Relaxed structures: Co2Ge

In Co2Ge, every Co atom was replaced by Ni, Pd or Pt. Each began in the structure of Co2Ge, and the atoms and the lattice relaxed within its symmetry.

Co2Ge (P63/mmc), unstable to distortion according to a learned potential, relaxed in SCAN (VASP):
{"group": "P6_3/mmc", "cell": {"a": 3.941, "c": 4.913}, "sites": [["Co", "2a", 0, 0, 0], ["Co", "2d", "1/3", "2/3", 0.75], ["Ge", "2c", "1/3", "2/3", 0.25]]}

Ni2Ge (P63/mmc), unstable to distortion according to a learned potential, relaxed in PBE (VASP):
{"group": "P6_3/mmc", "cell": {"a": 4.03, "c": 5.1}, "sites": [["Ge", "2c", "1/3", "2/3", 0.25], ["Ni", "2a", 0, 0, 0], ["Ni", "2d", "1/3", "2/3", 0.75]]}

Pd2Ge (P63/mmc), unstable to distortion according to a learned potential, relaxed in PBE (VASP):
{"group": "P6_3/mmc", "cell": {"a": 4.323, "c": 5.682}, "sites": [["Ge", "2c", "1/3", "2/3", 0.25], ["Pd", "2a", 0, 0, 0], ["Pd", "2d", "1/3", "2/3", 0.75]]}

Pt2Ge (P63/mmc), unstable to distortion according to a learned potential, relaxed in PBE (VASP):
{"group": "P6_3/mmc", "cell": {"a": 4.235, "c": 6.179}, "sites": [["Ge", "2c", "1/3", "2/3", 0.25], ["Pt", "2a", 0, 0, 0], ["Pt", "2d", "1/3", "2/3", 0.75]]}

Pt2Ge (P63/mmc), unstable to distortion according to a learned potential, relaxed in SCAN (VASP):
{"group": "P6_3/mmc", "cell": {"a": 4.088, "c": 6.375}, "sites": [["Ge", "2c", "1/3", "2/3", 0.25], ["Pt", "2a", 0, 0, 0], ["Pt", "2d", "1/3", "2/3", 0.75]]}

Pd2Ge (P63/mmc), held on the lattice of Co2Ge, relaxed in PBE (VASP):
{"group": "P6_3/mmc", "cell": {"a": 4.0, "c": 5.006}, "sites": [["Ge", "2c", "1/3", "2/3", 0.25], ["Pd", "2a", 0, 0, 0], ["Pd", "2d", "1/3", "2/3", 0.75]]}
